Relaxed structures: SnSi6C7

The amount of N in SnSi6C7 was varied, by putting it in place of one C atom (site 2 of 7) in cells of 42 and 14 atoms. In each cell the atoms and the lattice relaxed.

N substituting for C (site 2 of 7) in SnSi6C7 (R3m), 4.76% N, relaxed in PBE (VASP):
42
Lattice="-4.7442 -2.7381 -0.0004 -4.745 2.7395 -0.0008 1.5794 -0.9119 -18.1561" pbc="T T T"
C -6.327 0.002 -17.227
C -3.164 0.001 -17.226
C 0 0 -17.226
Si -6.328 0.002 -15.379
Si -3.165 0.001 -15.379
Si -0.001 0.001 -15.378
C -3.165 -1.824 -14.759
C -4.747 0.915 -14.76
C -1.584 0.914 -14.76
Si -3.163 -1.825 -12.859
Si -4.745 0.914 -12.859
Si -1.583 0.914 -12.859
C -6.326 0.002 -12.23
C -3.163 0 -12.23
C -0.001 0.001 -12.229
Si -6.327 0.002 -10.338
Si -3.164 0 -10.338
Si -0.002 0.001 -10.337
C -4.747 -0.911 -9.709
C -1.584 -0.911 -9.709
C -3.166 1.828 -9.719
Si -4.745 -0.912 -7.816
Si -1.582 -0.912 -7.816
Si -3.164 1.827 -7.833
C -3.163 -1.838 -7.192
C -4.734 0.92 -7.192
C -1.593 0.92 -7.192
Si -3.164 -1.8 -5.309
Si -4.767 0.902 -5.31
Si -1.562 0.902 -5.309
C -4.746 -0.911 -4.691
C -1.583 -0.912 -4.691
N -3.165 1.827 -4.688
Si -4.746 -0.911 -2.797
Si -1.583 -0.912 -2.797
Si -3.165 1.827 -2.78
C -6.333 -0.001 -2.237
C -3.165 0.008 -2.236
C 0.004 -0.002 -2.236
Sn -6.326 0 -0.016
Sn -3.162 0.001 -0.016
Sn -4.743 2.738 -0.016

N substituting for C (site 2 of 7) in SnSi6C7 (R3m), 14.3% N, relaxed in PBE (VASP):
14
Lattice="-3.174 0 0 1.587 -2.7488 0 1.587 0.9163 17.9851" pbc="T T T"
C 0 -1.833 0.888
Si 0 -1.833 2.743
C -1.587 -0.916 3.353
Si -1.587 -0.916 5.259
C 0 -1.833 5.878
Si 0 -1.833 7.771
C 0 0 8.39
Si 0 0 10.272
C 1.587 -0.916 10.914
Si 1.587 -0.916 12.774
N 0 0 13.329
Si 0 0 15.184
C 0 -1.833 15.701
Sn 0 -1.833 17.937
